Relaxed structures: Gd2Sn2O7

In Gd2Sn2O7, one Sn atom in 8 was replaced by Si, V or Ge. All runs used one cell of 44 atoms, in which the atoms and the lattice relaxed.

Si substituting for Sn in Gd2Sn2O7 (Fd-3m), 1 in 8, spin-polarized, relaxed in PBEsol:
{"group": "P2/m", "cell": {"a": 7.327, "b": 7.323, "c": 10.36, "beta": 90.09}, "sites": [["Gd", "1a", 0, 0, 0], ["Gd", "1d", 0.5, 0, 0], ["Gd", "1f", 0, 0.5, 0.5], ["Gd", "1h", 0.5, 0.5, 0.5], ["Gd", "4o", 0.2451, 0.2468, 0.7462], ["O", "2m", 0.2309, 0, 0.5694], ["O", "2m", 0.2492, 0, 0.873], ["O", "2m", 0.2514, 0, 0.1599], ["O", "2n", 0.2412, 0.5, 0.3415], ["O", "2n", 0.2471, 0.5, 0.6243], ["O", "2n", 0.2489, 0.5, 0.9113], ["O", "4o", 0.0357, 0.2871, 0.1287], ["O", "4o", 0.0439, 0.1862, 0.3851], ["O", "4o", 0.4611, 0.2877, 0.1266], ["O", "4o", 0.4721, 0.213, 0.3736], ["Si", "1c", 0, 0, 0.5], ["Sn", "1b", 0, 0.5, 0], ["Sn", "1e", 0.5, 0.5, 0], ["Sn", "1g", 0.5, 0, 0.5], ["Sn", "4o", 0.2489, 0.2453, 0.2543]]}

V substituting for Sn in Gd2Sn2O7 (Fd-3m), 1 in 8, spin-polarized, relaxed in PBEsol:
{"group": "P2/m", "cell": {"a": 7.358, "b": 7.351, "c": 10.401, "beta": 90.1}, "sites": [["Gd", "1a", 0, 0, 0], ["Gd", "1d", 0.5, 0, 0], ["Gd", "1f", 0, 0.5, 0.5], ["Gd", "1h", 0.5, 0.5, 0.5], ["Gd", "4o", 0.2464, 0.2478, 0.7473], ["O", "2m", 0.2405, 0, 0.5783], ["O", "2m", 0.2493, 0, 0.8738], ["O", "2m", 0.2507, 0, 0.1613], ["O", "2n", 0.2453, 0.5, 0.3402], ["O", "2n", 0.2484, 0.5, 0.6244], ["O", "2n", 0.2493, 0.5, 0.9118], ["O", "4o", 0.0364, 0.2871, 0.1269], ["O", "4o", 0.0407, 0.1997, 0.3801], ["O", "4o", 0.4619, 0.2875, 0.1259], ["O", "4o", 0.4679, 0.2132, 0.3743], ["Sn", "1b", 0, 0.5, 0], ["Sn", "1e", 0.5, 0.5, 0], ["Sn", "1g", 0.5, 0, 0.5], ["Sn", "4o", 0.2499, 0.2479, 0.2521], ["V", "1c", 0, 0, 0.5]]}

Ge substituting for Sn in Gd2Sn2O7 (Fd-3m), 1 in 8, spin-polarized, relaxed in PBEsol:
{"group": "P2/m", "cell": {"a": 7.355, "b": 7.347, "c": 10.397, "beta": 90.1}, "sites": [["Gd", "1a", 0, 0, 0], ["Gd", "1d", 0.5, 0, 0], ["Gd", "1f", 0, 0.5, 0.5], ["Gd", "1h", 0.5, 0.5, 0.5], ["Gd", "4o", 0.2468, 0.248, 0.7476], ["Ge", "1c", 0, 0, 0.5], ["O", "2m", 0.2387, 0, 0.5767], ["O", "2m", 0.2494, 0, 0.8738], ["O", "2m", 0.2512, 0, 0.1607], ["O", "2n", 0.2443, 0.5, 0.34], ["O", "2n", 0.2482, 0.5, 0.6245], ["O", "2n", 0.2492, 0.5, 0.9119], ["O", "4o", 0.0364, 0.2872, 0.1273], ["O", "4o", 0.0417, 0.1971, 0.381], ["O", "4o", 0.4618, 0.2877, 0.126], ["O", "4o", 0.4691, 0.2128, 0.3739], ["Sn", "1b", 0, 0.5, 0], ["Sn", "1e", 0.5, 0.5, 0], ["Sn", "1g", 0.5, 0, 0.5], ["Sn", "4o", 0.2498, 0.2472, 0.2524]]}
